Relaxed structures: Ga4AsN3

In Ga4AsN3, every As atom was replaced by P or Sb. Each began in the structure of Ga4AsN3, and the atoms and the lattice relaxed within its symmetry.

Ga4AsN3 (P-43m), relaxed in PBE (Quantum ESPRESSO):
{"group": "P-43m", "cell": {"a": 4.86}, "sites": [["As", "1a", 0, 0, 0], ["Ga", "4e", 0.2731, 0.2731, 0.7269], ["N", "3c", 0, 0.5, 0.5]]}

Ga4SbN3 (P-43m), relaxed in PBE (Quantum ESPRESSO):
{"group": "P-43m", "cell": {"a": 4.994}, "sites": [["Ga", "4e", 0.2824, 0.2824, 0.7176], ["N", "3c", 0, 0.5, 0.5], ["Sb", "1a", 0, 0, 0]]}

Ga4SbN3 (P-43m), held on the lattice of Ga4AsN3, relaxed in PBE (Quantum ESPRESSO):
{"group": "P-43m", "cell": {"a": 4.861}, "sites": [["Ga", "4e", 0.2839, 0.2839, 0.7161], ["N", "3c", 0, 0.5, 0.5], ["Sb", "1a", 0, 0, 0]]}
